Relaxed structures: BaTaRuAs2

In BaTaRuAs2, one As atom in 10 was replaced by Si, Ga or Sb. All runs used one cell of 25 atoms, in which the atoms and the lattice relaxed.

BaTaRuAs2 (I-4m2), relaxed in PBEsol:
{"group": "I-4m2", "cell": {"a": 3.951, "c": 13.857}, "sites": [["As", "4e", 0, 0, 0.3671], ["Ba", "2a", 0, 0, 0], ["Ru", "2d", 0, 0.5, 0.75], ["Ta", "2c", 0, 0.5, 0.25]]}

BaTaRuAs2 (I-4m2), relaxed in HSE06:
{"group": "I-4m2", "cell": {"a": 3.957, "c": 14.134}, "sites": [["As", "4e", 0, 0, 0.3649], ["Ba", "2a", 0, 0, 0], ["Ru", "2d", 0, 0.5, 0.75], ["Ta", "2c", 0, 0.5, 0.25]]}

Si substituting for As in BaTaRuAs2 (I-4m2), 1 in 10, relaxed in r2SCAN:
25
Lattice="-4.0105 -7.9052 0 -8.0116 3.9478 0 -2.0005 5.9265 -7.0658" pbc="T T T"
Ba -10.014 5.923 -7.04
As -8.013 -0.004 -5.16
As -4.011 3.941 -5.158
As -8.006 3.956 -5.158
As -12.008 0.002 -5.144
As -4.019 -0.009 -5.144
Ru -6.015 -4.035 -3.549
Ta -8.02 -1.988 -3.535
Ta -4.008 -1.978 -3.518
Ru -6.024 -0.056 -3.53
Ru -10.003 0.048 -3.53
Ta -8.007 1.981 -3.535
Ta -4.048 1.97 -3.493
Ru -6.008 3.949 -3.521
Ru -10.012 4.028 -3.549
Ta -7.969 5.927 -3.493
Si -2.002 1.975 -1.989
As -6.017 -2.053 -1.929
As -9.974 -1.948 -1.891
As -6.053 1.94 -1.891
As -10.01 2.045 -1.929
Ba -4.015 -7.886 -0.011
Ba -8.011 -3.975 -0.011
Ba -4.01 -3.963 -0.006
Ba -4.005 0.007 -0.006

Si substituting for As in BaTaRuAs2 (I-4m2), 1 in 10, relaxed in PBEsol:
25
Lattice="-3.9914 -7.8443 0 -7.9759 3.9186 0 -1.9922 5.8815 -6.903" pbc="T T T"
Ba -9.97 5.879 -6.882
As -11.956 0.004 -5.059
As -7.977 -0.003 -5.082
As -3.998 -0.009 -5.059
As -7.969 3.929 -5.072
As -3.995 3.909 -5.072
Ru -5.988 -3.995 -3.469
Ta -7.984 -1.969 -3.454
Ru -9.958 0.042 -3.455
Ru -5.997 -0.048 -3.455
Ta -7.971 1.964 -3.454
Ru -9.966 3.989 -3.469
Ta -3.989 -1.962 -3.431
Ta -4.025 1.953 -3.411
Ru -5.982 3.919 -3.44
Ta -7.938 5.885 -3.411
As -5.992 -2.029 -1.851
As -9.962 2.023 -1.851
Si -1.994 1.96 -1.898
As -9.933 -1.935 -1.817
As -6.022 1.929 -1.817
Ba -3.995 -7.829 -0.009
Ba -7.976 -3.94 -0.009
Ba -3.989 -3.93 -0.003
Ba -3.989 0.006 -0.003

Si substituting for As in BaTaRuAs2 (I-4m2), 1 in 10, relaxed in HSE06:
25
Lattice="-4.0002 -7.8473 0 -7.9909 3.9188 0 -1.9953 5.8831 -7.0504" pbc="T T T"
Ba -9.988 5.879 -7.021
As -7.981 3.934 -5.157
As -4.004 3.906 -5.157
As -11.966 -0.001 -5.134
As -7.993 -0.004 -5.149
As -4.02 -0.007 -5.134
Ru -5.999 -4.027 -3.557
Ru -9.987 4.02 -3.557
Ta -8 -1.984 -3.529
Ta -3.997 -1.963 -3.508
Ru -6.016 -0.071 -3.519
Ru -9.97 0.063 -3.519
Ta -7.986 1.977 -3.529
Ta -4.046 1.957 -3.475
Ru -5.993 3.92 -3.514
Ta -7.94 5.883 -3.475
Si -1.997 1.96 -1.979
As -6.002 -2.065 -1.929
As -9.938 -1.925 -1.881
As -6.047 1.917 -1.881
As -9.983 2.057 -1.929
Ba -4.003 -7.828 -0.005
Ba -7.992 -3.946 -0.005
Ba -3.998 -3.935 -0.005
Ba -3.996 0.008 -0.005

Ga substituting for As in BaTaRuAs2 (I-4m2), 1 in 10, relaxed in r2SCAN:
25
Lattice="-4.0057 -7.8531 0 -8.0191 3.9307 0 -2.0067 5.8919 -7.1075" pbc="T T T"
Ba -14.017 1.96 -7.098
Ba -10.037 1.977 -7.098
Ba -5.998 1.973 -7.092
Ba -10.024 5.895 -7.081
Ba -6.032 5.887 -7.092
As -11.996 0.006 -5.186
As -8.018 0.003 -5.21
As -4.039 0.001 -5.186
As -8.005 3.934 -5.2
As -4.024 3.925 -5.2
Ru -6.008 -3.984 -3.598
Ta -8.017 -1.964 -3.564
Ru -10.005 0.039 -3.571
Ru -6.03 -0.032 -3.571
Ta -8.018 1.97 -3.564
Ru -6.015 3.93 -3.562
Ru -10.027 3.991 -3.598
Ta -4.008 -1.962 -3.549
Ta -3.984 1.969 -3.498
Ta -8.046 5.891 -3.498
As -6.016 -2.026 -1.954
As -10.02 2.033 -1.954
As -9.994 -1.936 -1.935
As -6.041 1.943 -1.935
Ga -2.005 1.965 -1.819

Ga substituting for As in BaTaRuAs2 (I-4m2), 1 in 10, relaxed in PBEsol:
25
Lattice="-3.995 -7.7842 0 -7.9992 3.8969 0 -2.0021 5.8405 -6.9354" pbc="T T T"
Ba -10.018 1.972 -6.92
Ba -5.976 1.965 -6.916
Ba -9.999 5.844 -6.914
Ba -6.024 5.827 -6.916
Ba -9.981 9.717 -6.92
As -11.971 0.004 -5.094
As -7.997 0.004 -5.134
As -4.024 0.004 -5.094
As -7.985 3.902 -5.105
As -4.014 3.89 -5.105
Ru -5.995 -3.943 -3.511
Ta -7.997 -1.939 -3.476
Ta -3.998 -1.945 -3.457
Ru -9.981 0.032 -3.497
Ru -6.013 -0.024 -3.497
Ta -7.998 1.947 -3.476
Ru -6 3.896 -3.481
Ru -10 3.951 -3.511
Ta -3.968 1.952 -3.408
Ta -8.032 5.84 -3.408
As -6.004 -1.999 -1.875
As -9.974 -1.92 -1.86
As -6.021 1.928 -1.86
As -9.991 2.007 -1.875
Ga -2 1.947 -1.722

Ga substituting for As in BaTaRuAs2 (I-4m2), 1 in 10, relaxed in HSE06:
25
Lattice="-4.0006 -7.7924 0 -8.0067 3.8991 0 -2.003 5.8458 -7.0936" pbc="T T T"
Ba -13.989 1.938 -7.073
Ba -10.029 1.966 -7.073
Ba -5.983 1.959 -7.073
Ba -10.009 5.848 -7.063
Ba -6.027 5.838 -7.073
As -11.971 0.002 -5.18
As -8.006 0.002 -5.209
As -4.04 0.003 -5.18
As -7.989 3.904 -5.197
As -4.022 3.893 -5.197
Ru -5.999 -3.965 -3.604
Ta -8.005 -1.951 -3.556
Ru -9.985 0.046 -3.569
Ru -6.027 -0.042 -3.569
Ta -8.006 1.956 -3.556
Ru -6.005 3.899 -3.556
Ru -10.012 3.97 -3.604
Ta -4.002 -1.947 -3.538
Ta -3.984 1.956 -3.483
Ta -8.026 5.842 -3.483
As -6.007 -2.028 -1.952
As -10.004 2.033 -1.952
As -9.974 -1.916 -1.928
As -6.037 1.92 -1.928
Ga -2.002 1.949 -1.805

Sb substituting for As in BaTaRuAs2 (I-4m2), 1 in 10, relaxed in r2SCAN:
25
Lattice="-4.0073 -7.9538 0 -8.0075 3.9733 0 -2.0001 5.9636 -7.1502" pbc="T T T"
Ba -13.983 1.941 -7.085
Ba -10.042 2.027 -7.085
Ba -5.965 2.022 -7.107
Ba -6.045 5.926 -7.107
As -11.968 0.003 -5.217
As -8.009 -0.003 -5.183
As -4.05 -0.009 -5.217
As -8.021 3.972 -5.234
As -3.989 3.976 -5.234
Ru -5.981 -3.942 -3.641
Ta -8.016 -2.014 -3.577
Ta -4.005 -1.99 -3.575
Ru -9.989 -0.008 -3.568
Ru -6.029 0.002 -3.568
Ta -8.002 2.008 -3.577
Ta -4.09 1.991 -3.616
Ru -10.036 3.937 -3.641
Ru -6.005 3.974 -3.601
Ta -7.921 5.958 -3.616
As -6.011 -1.999 -1.963
As -10.007 1.993 -1.963
As -9.991 -1.994 -1.932
As -6.027 1.988 -1.932
Sb -2.002 1.987 -1.864
Ba -8.009 -0.003 -0.002

Sb substituting for As in BaTaRuAs2 (I-4m2), 1 in 10, relaxed in PBEsol:
25
Lattice="-3.9817 -7.9065 0 -7.9539 3.9485 0 -1.9861 5.9275 -6.9879" pbc="T T T"
Ba -13.885 1.922 -6.926
Ba -9.98 2.019 -6.926
Ba -5.92 2.014 -6.95
Ba -6.009 5.885 -6.95
As -11.883 0.001 -5.129
As -7.956 -0.004 -5.101
As -4.029 -0.009 -5.129
As -7.968 3.945 -5.147
As -3.962 3.954 -5.147
Ru -5.941 -3.932 -3.563
Ru -9.971 3.924 -3.563
Ta -7.966 -2.002 -3.496
Ta -3.979 -1.978 -3.494
Ru -9.92 -0.001 -3.483
Ru -5.992 -0.007 -3.483
Ta -7.946 1.994 -3.496
Ta -4.053 1.98 -3.533
Ru -5.965 3.949 -3.518
Ta -7.876 5.919 -3.533
As -9.931 -1.979 -1.857
As -5.974 -2.001 -1.888
As -9.938 1.994 -1.888
As -5.98 1.971 -1.857
Sb -1.988 1.975 -1.774
Ba -7.956 -0.004 -0.001

Sb substituting for As in BaTaRuAs2 (I-4m2), 1 in 10, relaxed in HSE06:
25
Lattice="-3.9929 -7.9152 0 -7.9759 3.9526 0 -1.9915 5.9339 -7.1297" pbc="T T T"
Ba -13.929 1.928 -7.061
Ba -10.002 2.016 -7.061
Ba -5.944 2.012 -7.087
Ba -6.019 5.896 -7.087
As -11.907 0.002 -5.203
As -7.978 -0.004 -5.167
As -4.049 -0.01 -5.203
As -7.993 3.956 -5.225
As -3.969 3.951 -5.225
Ru -5.949 -3.928 -3.636
Ta -7.985 -2.011 -3.566
Ta -3.99 -1.98 -3.562
Ru -9.941 -0.007 -3.551
Ru -6.015 -0.001 -3.551
Ta -7.971 2.003 -3.566
Ta -4.076 1.981 -3.605
Ru -10.006 3.92 -3.636
Ru -5.981 3.954 -3.596
Ta -7.887 5.926 -3.605
As -5.988 -1.999 -1.956
As -9.968 1.991 -1.956
As -9.953 -1.989 -1.924
As -6.003 1.981 -1.924
Sb -1.993 1.977 -1.858
Ba -7.978 -0.004 -0.005
